Relaxed structures: Rb2NiAs2

One point defect at a time was put into Rb2NiAs2: Ni-on-As antisite; Rb vacancy (16-fold site). The perfect cell has 30 atoms. Its lattice was held, and the atoms relaxed.

Rb2NiAs2 (Cmcm), relaxed in r2SCAN:
{"group": "Cmcm", "cell": {"a": 6.882, "b": 14.248, "c": 5.923}, "sites": [["As", "8g", 0.1754, 0.0958, 0.75], ["Ni", "4a", 0, 0, 0], ["Rb", "4c", 0, 0.2085, 0.25], ["Rb", "4c", 0, 0.4076, 0.75]]}

Rb2NiAs2 (Cmcm), relaxed in HSE06:
{"group": "Cmcm", "cell": {"a": 6.927, "b": 14.29, "c": 5.961}, "sites": [["As", "8g", 0.1736, 0.0959, 0.75], ["Ni", "4a", 0, 0, 0], ["Rb", "4c", 0, 0.2088, 0.25], ["Rb", "4c", 0, 0.409, 0.75]]}

A neutral Ni-on-As antisite in Rb2NiAs2 (Cmcm), 30-atom cell, spin-polarized, relaxed in r2SCAN:
30
Lattice="-6.8823 0 -5.9226 -3.4412 -7.1239 5.9226 -3.4412 7.1239 5.9226" pbc="T T T"
Ni -6.903 -0.003 -2.931
Rb -6.861 -2.986 -1.516
As -5.67 1.414 -1.476
As -8.092 1.413 -1.445
Ni -6.874 0.003 -0.035
As -8.112 -1.353 1.44
Rb -6.896 -5.821 1.473
Rb -10.318 -4.149 1.474
As -5.698 -1.386 1.451
As -1.201 -1.379 1.488
Rb -10.353 1.3 1.475
Rb -3.421 1.282 1.497
Rb -6.882 2.982 1.507
Ni -9.215 5.786 1.495
Ni -6.888 -0.011 2.931
As -4.631 -5.721 4.413
Rb -6.866 -2.959 4.441
Rb -10.297 -1.33 4.419
Rb -3.398 -1.335 4.385
As -8.078 1.345 4.437
As -5.666 1.307 4.438
As -12.537 1.381 4.442
Rb -3.467 4.14 4.472
Rb -6.84 5.864 4.522
Ni -6.891 -0.015 5.943
Ni -3.46 7.111 5.908
As -8.097 -1.364 7.434
As -5.678 -1.38 7.422
Rb -6.866 2.996 7.383
Ni -6.872 -0.009 8.913

A neutral Ni-on-As antisite in Rb2NiAs2 (Cmcm), 30-atom cell, spin-polarized, relaxed in PBEsol:
30
Lattice="-6.7733 0 -5.8548 -3.3867 -7.0775 5.8548 -3.3867 7.0775 5.8548" pbc="T T T"
Ni -6.786 0.003 -2.88
Rb -6.736 -2.958 -1.507
As -7.99 1.392 -1.419
As -5.558 1.432 -1.443
Ni -6.751 0.001 -0.025
Rb -6.819 -5.788 1.448
As -7.994 -1.358 1.421
As -5.566 -1.383 1.439
Rb -10.154 -4.126 1.461
As -1.155 -1.351 1.463
Rb -10.185 1.273 1.458
Rb -3.376 1.282 1.489
Rb -6.798 2.966 1.493
Ni -9.045 5.726 1.489
Ni -6.775 -0.012 2.889
Rb -3.341 -1.328 4.34
As -4.579 -5.704 4.361
Rb -6.759 -2.936 4.39
Rb -10.161 -1.312 4.379
As -7.975 1.324 4.385
As -5.555 1.297 4.387
As -12.317 1.407 4.374
Rb -3.415 4.115 4.419
Rb -6.752 5.838 4.457
Ni -6.783 -0.019 5.876
As -5.577 -1.39 7.33
Rb -6.755 2.968 7.289
As -8.011 -1.343 7.353
Ni -6.749 -0.007 8.802
Ni -6.782 -0.008 11.687

A neutral Rb vacancy (16-fold site) in Rb2NiAs2 (Cmcm), 30-atom cell, spin-polarized, relaxed in r2SCAN:
{"group": "C2", "cell": {"a": 13.7, "b": 14.248, "c": 9.08, "beta": 100.56}, "sites": [["As", "4c", 0.0555, 0.0079, 0.1181], ["As", "4c", 0.0618, 0.322, 0.6143], ["As", "4c", 0.1, 0.5165, 0.2112], ["As", "4c", 0.1164, 0.8259, 0.7175], ["As", "4c", 0.218, 0.5135, 0.4434], ["As", "4c", 0.2312, 0.8156, 0.953], ["Ni", "4c", 0.0768, 0.4193, 0.4116], ["Ni", "4c", 0.0903, 0.9143, 0.9229], ["Ni", "4c", 0.2368, 0.4142, 0.2431], ["Rb", "2a", 0, 0.3214, 0], ["Rb", "2a", 0, 0.7125, 0], ["Rb", "2b", 0, 0.6317, 0.5], ["Rb", "4c", 0.1532, 0.1171, 0.8024], ["Rb", "4c", 0.1564, 0.836, 0.3473], ["Rb", "4c", 0.1606, 0.1995, 0.339], ["Rb", "4c", 0.1716, 0.5114, 0.8402]]}

A neutral Rb vacancy (16-fold site) in Rb2NiAs2 (Cmcm), 30-atom cell, spin-polarized, relaxed in PBEsol:
{"group": "C2", "cell": {"a": 13.527, "b": 14.155, "c": 8.953, "beta": 100.79}, "sites": [["As", "4c", 0.0558, 0.0095, 0.1213], ["As", "4c", 0.0634, 0.3226, 0.6162], ["As", "4c", 0.0996, 0.5167, 0.2077], ["As", "4c", 0.1137, 0.8269, 0.7155], ["As", "4c", 0.2204, 0.5124, 0.4442], ["As", "4c", 0.2308, 0.8137, 0.9559], ["Ni", "4c", 0.0771, 0.4191, 0.4094], ["Ni", "4c", 0.0901, 0.9144, 0.9257], ["Ni", "4c", 0.2376, 0.4144, 0.239], ["Rb", "2a", 0, 0.3222, 0], ["Rb", "2a", 0, 0.7117, 0], ["Rb", "2b", 0, 0.6294, 0.5], ["Rb", "4c", 0.1525, 0.1172, 0.8008], ["Rb", "4c", 0.1567, 0.8357, 0.3463], ["Rb", "4c", 0.1615, 0.2011, 0.3394], ["Rb", "4c", 0.172, 0.5104, 0.8406]]}

A neutral Rb vacancy (16-fold site) in Rb2NiAs2 (Cmcm), 30-atom cell, spin-polarized, relaxed in HSE06:
{"group": "C2", "cell": {"a": 13.789, "b": 14.29, "c": 9.139, "beta": 100.56}, "sites": [["As", "4c", 0.0545, 0.0089, 0.1173], ["As", "4c", 0.0617, 0.3169, 0.613], ["As", "4c", 0.0955, 0.5139, 0.2134], ["As", "4c", 0.1186, 0.8287, 0.7182], ["As", "4c", 0.2132, 0.513, 0.4427], ["As", "4c", 0.2316, 0.8174, 0.9514], ["Ni", "4c", 0.0715, 0.4197, 0.4165], ["Ni", "4c", 0.0902, 0.9153, 0.9228], ["Ni", "4c", 0.2338, 0.4144, 0.2445], ["Rb", "2a", 0, 0.3173, 0], ["Rb", "2a", 0, 0.7142, 0], ["Rb", "2b", 0, 0.6367, 0.5], ["Rb", "4c", 0.1528, 0.8412, 0.3488], ["Rb", "4c", 0.1544, 0.1144, 0.8014], ["Rb", "4c", 0.1628, 0.1983, 0.3387], ["Rb", "4c", 0.1721, 0.5093, 0.8415]]}
